Computed properties of La4ZnAg2Ga (R-3m)

This crystal was modelled from La4AuAg2Ga (R-3m) by replacing Au by Zn.

How was it computed?
VASP relaxed the cell in r2SCAN, with PBE PAW potentials (Zn, Ga_d, Ag, La), a 500 eV cutoff, Gaussian smearing of 0.1 eV. That geometry also served for v2-sregTM (VASP). A copy was also relaxed with PBEsol (Quantum ESPRESSO) and the machine-learned potential SevenNet-l3i5.

Computing times, on virtual CPUs of a shared Intel Xeon server
Method | k-points | One run
r2SCAN (VASP) | 9×9×9 | not given
PBEsol (Quantum ESPRESSO) | 9×9×9 | 5.2 min on 16 CPUs
v2-sregTM (VASP) | 9×9×9 | not given
SevenNet-l3i5 | n/a | under 1 s on 1 CPU
One run is the wall time to compute the 8-atom cell from scratch, at fixed geometry with those k-points, plus any analysis of its bands, orbitals and charges, which differs between methods.

v2-sregTM is a simplified and regularised form of Tao and Mo's meta-GGA. The density of states is a broadened average over interpolated bands, and can be 20% or more from the value at the Fermi level itself.

Where are the atoms?
The crystal is trigonal, R-3m (No. 166, hexagonal axes), with a = 5.365 Å, c = 26.354 Å. Its sites are Ga 3b (0, 0, 1/2); Ag 6c (0, 0, 0.2526); La 6c (0, 0, 0.1252), 6c (0, 0, 0.3754); Zn 3a (0, 0, 0).

What is known of its stability?
At 0 K, SevenNet-l3i5 finds no imaginary vibration in a supercell of 32 atoms.

What does the calculation predict?
Property | Method and value
Formation energy (eV/atom) | r2SCAN gives −0.376, PBEsol gives −0.313, SevenNet-l3i5 gives −0.361
Volume per atom (Å³) | r2SCAN gives 27.38, PBEsol gives 26.03, SevenNet-l3i5 gives 27.72
Bulk modulus (GPa) | SevenNet-l3i5 gives 47
Density of states at E_F (states/eV per atom) | r2SCAN gives 1.06, PBEsol gives 1.14, v2-sregTM gives 1.18

It has no band gap in r2SCAN, and the states at the Fermi level are mainly La d.